NaZnCdInS4 (Cm)

This crystal was derived from AgCd2InS4 (Cm) by replacing Ag by Na, then replacing 50% of the Cd by Zn in an ordered pattern.

Method
We optimised the atoms and lattice with plane-wave PBEsol in VASP, keeping the symmetry. We then ran G0W0@HSE06 (VASP) on the result. For comparison we relaxed it with the machine-learned potential MACE-MPA-0.

Computing times, on virtual CPUs of a shared Intel Xeon server
Method | k-points | One run
PBEsol (VASP) | 6×4×6 | not given
r2SCAN (GPAW) | 6×4×6 | 7 min on 8 CPUs
MS0 (VASP) | 6×4×6 | not given
HSE06 (VASP) | 3×2×3 | not given
DD-r2SCANH (VASP) | 3×2×3 | not given
G0W0@HSE06 (VASP) | 3×2×3 | not given
evGW@r2SCAN (VASP) | 3×2×3 | not given
MACE-MPA-0 | n/a | under 1 s on 1 CPU
One run is the wall time to compute the 8-atom cell from scratch, at fixed geometry with those k-points, plus any analysis of its bands, orbitals and charges, which differs between methods. One run of DD-r2SCANH (VASP) leaves out the run for its permittivity.

The G0W0@HSE06 gap is rough, as its basis and k-mesh aren't fully converged. The formation energy's elemental references include the S8 molecule.

Structure
data_NaZnCdInS4
_symmetry_space_group_name_H-M 'Cm'
_symmetry_Int_Tables_number 8
_cell_length_a 14.632
_cell_length_b 4.032
_cell_length_c 7.064
_cell_angle_alpha 90
_cell_angle_beta 114.09
_cell_angle_gamma 90
loop_
_atom_site_label
_atom_site_fract_x
_atom_site_fract_y
_atom_site_fract_z
S1 0.198 0 0.2179
S2 0.4138 0 0.7549
S3 0.6855 0 0.6853
S4 0.9477 0 0.2928
Na1 0.0068 0 0.9869
Zn1 0.244 0 0.569
Cd1 0.7559 0 0.0934
In1 0.495 0 0.5192

Properties
Property | PBEsol | G0W0@HSE06 | MACE-MPA-0
Band gap (eV) | 1.20 | 2.95 | n/a
Formation energy (eV/atom) | −0.724 | n/a | −0.749
Volume per atom (Å³) | 23.78 | n/a | 25.08
Bulk modulus (GPa) | 46 | n/a | 42

In PBEsol the gap is direct; the valence edge is mainly S p. evGW@r2SCAN tends to overestimate gaps. The self-consistent evGW@r2SCAN in the program VASP gives a band gap of 3.04 eV.

Stability
At 0 K, PBEsol finds no imaginary vibration at the zone centre.